Relaxed structures: BaMg2AsBi

The As and Bi atoms of BaMg2AsBi were arranged in different patterns on the sites that they share. All patterns used one cell of 15 atoms with 6 of these sites, and the atoms and the lattice relaxed.

BaMg2AsBi (P3m1), Cm order with 50% unlike pairs, relaxed in HSE06 (VASP):
{"group": "P3m1", "cell": {"a": 4.677, "c": 8.014}, "sites": [["As", "1c", "2/3", "1/3", 0.7322], ["Ba", "1a", 0, 0, 0.987], ["Bi", "1b", "1/3", "2/3", 0.2692], ["Mg", "1b", "1/3", "2/3", 0.636], ["Mg", "1c", "2/3", "1/3", 0.3953]]}

BaMg2AsBi (P3m1), Cm order with 50% unlike pairs, relaxed in PBEsol (GPAW):
{"group": "P3m1", "cell": {"a": 4.662, "c": 7.94}, "sites": [["As", "1b", "1/3", "2/3", 0.2648], ["Ba", "1a", 0, 0, 0.0137], ["Bi", "1c", "2/3", "1/3", 0.7338], ["Mg", "1b", "1/3", "2/3", 0.6053], ["Mg", "1c", "2/3", "1/3", 0.3627]]}

BaMg2AsBi (P3m1), Cm order with 50% unlike pairs, relaxed in r2SCAN (VASP):
{"group": "P3m1", "cell": {"a": 4.679, "c": 8.033}, "sites": [["As", "1c", "2/3", "1/3", 0.7314], ["Ba", "1a", 0, 0, 0.9873], ["Bi", "1b", "1/3", "2/3", 0.27], ["Mg", "1b", "1/3", "2/3", 0.6354], ["Mg", "1c", "2/3", "1/3", 0.3957]]}

BaMg2AsBi (Cm), Cm order with 61% unlike pairs, relaxed in PBEsol (GPAW) (doubtful: the result may have an error that comes from the set-up or the analysis):
{"group": "Cm", "cell": {"a": 8.066, "b": 14.01, "c": 7.943, "beta": 90.1}, "sites": [["As", "2a", 0.338, 0, 0.27], ["As", "4b", 0.4976, 0.1659, 0.7244], ["Ba", "2a", 0.1482, 0.5, 0.9906], ["Ba", "4b", 0.1758, 0.1665, 0.9902], ["Bi", "2a", 0.4963, 0.5, 0.733], ["Bi", "4b", 0.3352, 0.3339, 0.259], ["Mg", "2a", 0.0221, 0, 0.3672], ["Mg", "2a", 0.3473, 0, 0.6181], ["Mg", "4b", 0.3225, 0.3237, 0.6275], ["Mg", "4b", 0.4928, 0.1587, 0.38]]}

BaMg2AsBi (Cm), Cm order with 61% unlike pairs, relaxed in r2SCAN (VASP):
{"group": "Cm", "cell": {"a": 8.092, "b": 14.057, "c": 8.041, "beta": 90.05}, "sites": [["As", "2a", 0.4956, 0.5, 0.7251], ["As", "4b", 0.3357, 0.3341, 0.2799], ["Ba", "2a", 0.1848, 0.5, 0.009], ["Ba", "4b", 0.1577, 0.1666, 0.0095], ["Bi", "2a", 0.3364, 0, 0.2696], ["Bi", "4b", 0.4983, 0.1662, 0.7379], ["Mg", "2a", 0.3117, 0, 0.6305], ["Mg", "2a", 0.4856, 0.5, 0.3832], ["Mg", "4b", 0.0106, 0.3239, 0.3746], ["Mg", "4b", 0.3406, 0.3413, 0.6189]]}

BaMg2AsBi (P3m1), relaxed in HSE06 (VASP):
{"group": "P3m1", "cell": {"a": 4.677, "c": 8.014}, "sites": [["As", "1b", "1/3", "2/3", 0.7243], ["Ba", "1a", 0, 0, 0.9791], ["Bi", "1c", "2/3", "1/3", 0.2613], ["Mg", "1b", "1/3", "2/3", 0.3874], ["Mg", "1c", "2/3", "1/3", 0.6281]]}

BaMg2AsBi (P3m1), relaxed in PBEsol (GPAW):
{"group": "P3m1", "cell": {"a": 4.662, "c": 7.94}, "sites": [["As", "1c", "2/3", "1/3", 0.2726], ["Ba", "1b", "1/3", "2/3", 0.0216], ["Bi", "1a", 0, 0, 0.7417], ["Mg", "1a", 0, 0, 0.3706], ["Mg", "1c", "2/3", "1/3", 0.6132]]}
